Relaxed structures: Ca3SnO

In Ca3SnO, one Ca atom in 21 was replaced by Cu, Y or Lu. All runs used one cell of 35 atoms, in which the atoms and the lattice relaxed.

Ca3SnO (Pm-3m), relaxed in vdW-DF3-opt1 (Quantum ESPRESSO):
{"group": "Pm-3m", "cell": {"a": 4.767}, "sites": [["Ca", "3c", 0, 0.5, 0.5], ["O", "1b", 0.5, 0.5, 0.5], ["Sn", "1a", 0, 0, 0]]}

Cu substituting for Ca in Ca3SnO (Pm-3m), 1 in 21, relaxed in r2SCAN (our DFT code):
35
Lattice="4.8443 -4.8296 -4.7759 -4.8389 0.0019 -9.5482 -0.0053 9.6512 -4.7733" pbc="T T T"
Ca 0.042 2.343 -16.768
Sn -0.006 -0.033 -14.358
Ca -2.257 7.219 -14.416
Ca -2.386 2.388 -14.338
Sn 0.002 4.713 -14.261
Cu -0.027 -1.01 -11.937
Ca -2.594 -0.03 -11.928
Ca -0.032 2.297 -11.871
O 2.404 2.344 -11.936
O -2.465 2.362 -11.932
Ca -2.391 4.771 -11.941
Ca 2.397 4.792 -11.94
O -2.416 7.196 -11.937
Ca 0.001 7.209 -11.85
Ca 2.242 -2.462 -9.669
Ca 2.449 2.393 -9.554
Sn 0.013 4.777 -9.553
Sn -0.005 -0.033 -9.519
Ca -2.612 2.388 -9.455
Ca -2.457 7.219 -9.545
O 2.415 -2.451 -7.176
Ca 2.427 -0.067 -7.177
Ca -2.532 0.026 -7.182
O -2.215 2.375 -7.175
Ca 0.052 2.38 -7.169
O 2.475 2.357 -7.173
Ca -2.288 4.77 -7.163
Ca 2.573 4.87 -7.16
Ca -0.015 7.165 -7.187
O 2.245 7.208 -7.171
Sn -0.019 -0.034 -4.812
Sn 0.026 4.779 -4.775
Sn -0.021 9.555 -4.823
Ca 2.594 -2.441 -4.681
Ca -0.046 2.38 -2.497

Cu substituting for Ca in Ca3SnO (Pm-3m), 1 in 21, relaxed in PBEsol (our DFT code):
35
Lattice="4.7984 -4.7856 -4.7345 -4.7929 0.0022 -9.4655 -0.0061 9.5623 -4.7318" pbc="T T T"
Ca 0.041 2.319 -16.623
Ca -2.236 7.156 -14.288
Sn -0.007 -0.03 -14.226
Ca -2.364 2.37 -14.213
Sn 0.002 4.671 -14.136
Cu -0.033 -1.088 -11.832
Ca -2.557 -0.025 -11.825
O -2.44 2.346 -11.826
Ca -0.032 2.276 -11.768
O 2.378 2.326 -11.833
Ca -2.368 4.73 -11.836
Ca 2.375 4.749 -11.837
O -2.394 7.133 -11.834
Ca 0.001 7.146 -11.747
Ca 2.22 -2.435 -9.581
Ca 2.426 2.372 -9.472
Sn 0.013 4.734 -9.468
Ca -2.433 7.155 -9.462
Sn -0.008 -0.03 -9.44
Ca -2.588 2.37 -9.376
O 2.392 -2.426 -7.114
Ca 2.403 -0.063 -7.115
Ca -2.511 0.026 -7.119
O 2.452 2.339 -7.11
O -2.202 2.354 -7.112
Ca 0.05 2.363 -7.107
Ca -2.284 4.73 -7.101
Ca 2.553 4.824 -7.099
Ca -0.014 7.099 -7.127
O 2.235 7.144 -7.11
Sn -0.019 -0.031 -4.771
Sn -0.02 9.467 -4.784
Sn 0.026 4.739 -4.737
Ca 2.571 -2.415 -4.645
Ca -0.044 2.361 -2.475

Cu substituting for Ca in Ca3SnO (Pm-3m), 1 in 21, relaxed in HSE06 (our DFT code):
35
Lattice="4.8598 -4.8305 -4.7847 -4.8552 0.0054 -9.5701 -0.0057 9.6581 -4.7875" pbc="T T T"
Ca 0.038 2.355 -16.802
Sn -0.006 -0.029 -14.382
Ca -2.397 2.394 -14.372
Ca -2.284 7.231 -14.447
Sn 0 4.727 -14.295
Cu -0.032 -1.109 -11.966
Ca -2.598 -0.02 -11.954
O -2.473 2.37 -11.962
O 2.411 2.35 -11.963
Ca -2.403 4.781 -11.97
Ca 2.406 4.804 -11.968
O -2.427 7.206 -11.963
Ca -0.03 2.306 -11.902
Ca -0.001 7.223 -11.89
Ca 2.269 -2.457 -9.688
Sn -0.005 -0.034 -9.552
Ca 2.458 2.397 -9.576
Sn 0.013 4.786 -9.578
Ca -2.463 7.227 -9.569
Ca -2.604 2.393 -9.481
O 2.423 -2.446 -7.191
Ca 2.435 -0.063 -7.194
Ca -2.535 0.032 -7.197
O -2.214 2.383 -7.194
Ca 0.053 2.383 -7.189
O 2.483 2.361 -7.19
Ca -2.303 4.778 -7.182
Ca 2.578 4.881 -7.178
Ca -0.016 7.178 -7.204
O 2.245 7.219 -7.188
Sn -0.018 -0.03 -4.82
Sn 0.024 4.79 -4.79
Sn -0.022 9.572 -4.831
Ca 2.583 -2.436 -4.693
Ca -0.046 2.386 -2.493

Y substituting for Ca in Ca3SnO (Pm-3m), 1 in 21, relaxed in r2SCAN (our DFT code):
35
Lattice="4.8162 -4.8123 -4.8143 -4.8152 -0.001 -9.6268 -0.0001 9.6227 -4.8124" pbc="T T T"
Ca -0.007 2.405 -16.83
Sn 0 4.837 -14.471
Sn 0.003 -4.788 -14.412
Sn 0.002 -0.029 -14.41
Ca -2.43 7.211 -14.42
Ca 0.009 2.403 -12.051
Ca 0.001 7.205 -12.054
O -2.326 -2.403 -12.032
Y 0.001 -2.407 -12.034
Ca -2.418 0.022 -12.038
O -2.402 2.411 -12.036
O 2.421 2.412 -12.035
Ca -2.407 4.81 -12.033
Ca 2.412 4.812 -12.034
O -2.413 7.21 -12.03
Sn -0.001 -0.026 -9.656
Ca 2.433 -2.407 -9.608
Ca -2.385 2.41 -9.646
Ca 2.408 2.405 -9.627
Sn 0.002 4.809 -9.622
Ca -2.392 7.214 -9.628
O 2.408 -2.407 -7.221
Ca -2.397 -0.025 -7.216
Ca 2.404 -0.003 -7.22
O -2.489 2.401 -7.222
Ca 0.001 2.389 -7.224
O 2.396 2.397 -7.219
Ca -2.383 4.83 -7.219
Ca 2.383 4.791 -7.221
Ca -0.001 7.232 -7.215
Ca 2.384 -2.407 -4.833
Sn 0 -0.001 -4.814
Ca 2.392 2.408 -4.811
Sn -0.002 4.812 -4.818
Ca 0 2.416 -2.385

Y substituting for Ca in Ca3SnO (Pm-3m), 1 in 21, relaxed in PBEsol (our DFT code):
35
Lattice="4.7745 -4.7696 -4.7702 -4.7744 -0.0006 -9.5397 0.0002 9.5385 -4.7694" pbc="T T T"
Ca -0.008 2.384 -16.677
Sn 0.001 -4.742 -14.278
Sn 0.001 -0.03 -14.277
Sn -0.001 4.797 -14.342
Ca -2.409 7.149 -14.291
O -2.311 -2.382 -11.922
Y 0 -2.385 -11.925
Ca -2.397 0.021 -11.928
O -2.382 2.39 -11.927
Ca 0.008 2.384 -11.942
O 2.399 2.392 -11.926
Ca -2.387 4.769 -11.924
Ca 2.391 4.772 -11.925
O -2.392 7.147 -11.921
Ca 0.001 7.143 -11.944
Sn -0.001 -0.029 -9.572
Ca -2.365 2.389 -9.558
Ca 2.411 -2.385 -9.523
Ca 2.387 2.384 -9.54
Sn 0.002 4.767 -9.536
Ca -2.372 7.151 -9.541
O 2.387 -2.385 -7.155
Ca -2.377 -0.022 -7.151
Ca 2.384 -0.003 -7.154
O -2.464 2.381 -7.157
Ca 0 2.369 -7.159
O 2.376 2.376 -7.153
Ca -2.362 4.787 -7.154
Ca 2.363 4.751 -7.155
Ca 0 7.17 -7.15
Ca 2.364 -2.385 -4.787
Sn 0 0 -4.77
Ca 2.372 2.387 -4.768
Sn -0.002 4.771 -4.773
Ca 0 2.395 -2.365

Y substituting for Ca in Ca3SnO (Pm-3m), 1 in 21, relaxed in vdW-DF3-opt1 (Quantum ESPRESSO):
35
Lattice="4.7683 -4.7631 -4.7635 -4.7685 -0.0005 -9.5266 0.0002 9.526 -4.7629" pbc="T T T"
Ca -0.008 2.382 -16.654
Sn 0.001 -4.737 -14.259
Sn 0.001 -0.027 -14.259
Sn -0.001 4.789 -14.32
Ca -2.409 7.14 -14.272
O -2.317 -2.379 -11.906
Y 0 -2.382 -11.908
Ca -2.397 0.021 -11.912
O -2.379 2.387 -11.911
Ca 0.008 2.38 -11.926
O 2.396 2.389 -11.909
Ca -2.384 4.763 -11.908
Ca 2.388 4.765 -11.909
O -2.389 7.138 -11.905
Ca 0 7.134 -11.929
Sn -0.001 -0.027 -9.557
Ca 2.41 -2.382 -9.511
Ca -2.359 2.386 -9.544
Ca 2.384 2.381 -9.526
Sn 0.002 4.761 -9.524
Ca -2.368 7.142 -9.528
O 2.384 -2.382 -7.145
Ca -2.371 -0.022 -7.141
Ca 2.38 -0.003 -7.144
O -2.452 2.378 -7.147
Ca -0.001 2.365 -7.149
O 2.373 2.374 -7.144
Ca 2.357 4.746 -7.145
Ca -2.356 4.78 -7.144
Ca 0.002 7.16 -7.14
Ca 2.358 -2.382 -4.779
Sn 0 0 -4.763
Ca 2.368 2.384 -4.762
Sn -0.002 4.764 -4.765
Ca 0 2.392 -2.36

Y substituting for Ca in Ca3SnO (Pm-3m), 1 in 21, relaxed in HSE06 (our DFT code):
35
Lattice="4.8224 -4.8233 -4.8225 -4.8226 -0.0007 -9.6446 0.0003 9.6462 -4.8217" pbc="T T T"
Ca -0.008 2.41 -16.862
Sn -0.001 4.851 -14.497
Sn 0.003 -4.798 -14.436
Sn 0.001 -0.029 -14.436
Ca -2.43 7.229 -14.446
O -2.314 -2.408 -12.054
Y 0 -2.412 -12.056
Ca -2.418 0.024 -12.059
O -2.405 2.418 -12.058
Ca 0.007 2.412 -12.071
O 2.424 2.42 -12.056
Ca -2.411 4.822 -12.055
Ca 2.414 4.825 -12.058
O -2.417 7.227 -12.053
Ca 0 7.225 -12.075
Sn -0.004 -0.027 -9.675
Ca -2.392 2.416 -9.664
Ca 2.432 -2.413 -9.624
Ca 2.411 2.411 -9.644
Sn 0.002 4.822 -9.637
Ca -2.397 7.23 -9.647
O 2.411 -2.412 -7.233
Ca -2.404 -0.026 -7.23
Ca 2.408 -0.003 -7.231
O -2.508 2.406 -7.235
Ca 0.003 2.395 -7.237
O 2.399 2.403 -7.233
Ca -2.39 4.843 -7.232
Ca 2.39 4.802 -7.235
Ca -0.003 7.251 -7.23
Ca 2.39 -2.411 -4.843
Sn 0 0 -4.822
Ca 2.397 2.416 -4.819
Sn -0.002 4.824 -4.83
Ca 0.001 2.42 -2.392

Lu substituting for Ca in Ca3SnO (Pm-3m), 1 in 21, relaxed in r2SCAN (our DFT code):
35
Lattice="4.807 -4.8077 -4.8077 -4.8063 -0.001 -9.6137 -0.0004 9.6129 -4.8056" pbc="T T T"
Ca -0.006 2.389 -16.815
Sn -0.001 4.841 -14.461
Sn 0.005 -4.776 -14.385
Sn 0.001 -0.038 -14.379
Ca -2.403 7.204 -14.403
O -2.267 -2.401 -12.016
Lu 0 -2.405 -12.018
Ca -2.394 0.02 -12.02
Ca 2.407 0.016 -12.016
O -2.396 2.41 -12.022
Ca 0.006 2.414 -12.026
O 2.416 2.413 -12.017
Ca -2.403 4.805 -12.017
Ca 2.41 4.811 -12.016
O -2.41 7.2 -12.011
Ca -0.001 7.201 -12.016
Ca 2.403 -2.405 -9.599
Sn -0.004 -0.034 -9.65
Ca -2.404 2.406 -9.63
Ca 2.403 2.402 -9.614
Sn 0.001 4.803 -9.602
Ca -2.392 7.207 -9.612
O 2.404 -2.404 -7.211
Ca -2.412 -0.023 -7.207
Ca 2.397 -0.007 -7.211
O -2.539 2.398 -7.212
Ca 0 2.392 -7.212
O 2.391 2.391 -7.21
Ca 2.4 4.788 -7.212
Ca 0 7.22 -7.208
Ca 2.404 -2.404 -4.822
Sn 0 -0.001 -4.807
Ca 2.392 2.404 -4.808
Sn -0.001 4.809 -4.818
Ca 0.001 2.411 -2.403

Lu substituting for Ca in Ca3SnO (Pm-3m), 1 in 21, relaxed in PBEsol (our DFT code):
35
Lattice="4.7648 -4.7657 -4.7658 -4.765 -0.0006 -9.5311 -0.0002 9.5303 -4.7648" pbc="T T T"
Ca -0.007 2.369 -16.669
Sn 0.004 -4.732 -14.259
Sn 0.001 -0.038 -14.255
Sn -0.001 4.801 -14.338
Ca -2.383 7.143 -14.28
O -2.256 -2.379 -11.912
Lu 0 -2.384 -11.914
Ca -2.375 0.02 -11.916
O -2.376 2.39 -11.918
Ca 0.006 2.394 -11.923
O 2.395 2.393 -11.914
Ca -2.383 4.764 -11.913
Ca 2.389 4.77 -11.913
O -2.389 7.139 -11.908
Ca -0.001 7.139 -11.914
Sn -0.004 -0.035 -9.569
Ca 2.383 -2.384 -9.518
Ca -2.382 2.386 -9.547
Ca 2.382 2.382 -9.531
Sn 0.001 4.762 -9.521
Ca -2.372 7.146 -9.529
O -2.51 2.378 -7.15
Ca -0.002 2.371 -7.151
O 2.382 -2.383 -7.148
Ca -2.391 -0.021 -7.146
Ca 2.376 -0.006 -7.149
O 2.37 2.371 -7.148
Ca 2.377 4.748 -7.149
Ca -2.378 4.781 -7.147
Ca 0.002 7.159 -7.145
Ca 2.382 -2.383 -4.779
Sn 0 0 -4.766
Ca 2.372 2.384 -4.767
Sn -0.001 4.767 -4.775
Ca 0.001 2.39 -2.382

Lu substituting for Ca in Ca3SnO (Pm-3m), 1 in 21, relaxed in HSE06 (our DFT code):
35
Lattice="4.816 -4.8197 -4.8183 -4.8155 -0.001 -9.6351 0.0002 9.638 -4.8167" pbc="T T T"
Ca -0.005 2.396 -16.853
Sn -0.001 4.853 -14.492
Sn 0.006 -4.789 -14.418
Sn 0.002 -0.037 -14.413
Ca -2.408 7.223 -14.434
Ca 0.006 2.42 -12.052
O -2.269 -2.406 -12.042
Lu 0 -2.411 -12.044
Ca -2.399 0.022 -12.047
Ca 2.412 0.017 -12.042
O -2.4 2.417 -12.048
O 2.42 2.42 -12.044
Ca -2.407 4.818 -12.043
Ca 2.414 4.823 -12.044
O -2.415 7.219 -12.039
Ca -0.001 7.22 -12.045
Sn -0.005 -0.033 -9.671
Ca -2.407 2.413 -9.653
Ca 2.409 -2.412 -9.619
Ca 2.408 2.409 -9.635
Sn 0.002 4.817 -9.622
Ca -2.398 7.226 -9.635
O 2.408 -2.41 -7.227
Ca -2.416 -0.024 -7.223
Ca 2.403 -0.006 -7.226
O -2.546 2.404 -7.228
Ca 0.004 2.398 -7.228
O 2.396 2.397 -7.227
Ca 2.404 4.8 -7.228
Ca -0.003 7.239 -7.224
Ca 2.407 -2.409 -4.834
Sn 0 0 -4.818
Ca 2.399 2.411 -4.817
Sn -0.001 4.82 -4.83
Ca 0.001 2.417 -2.407
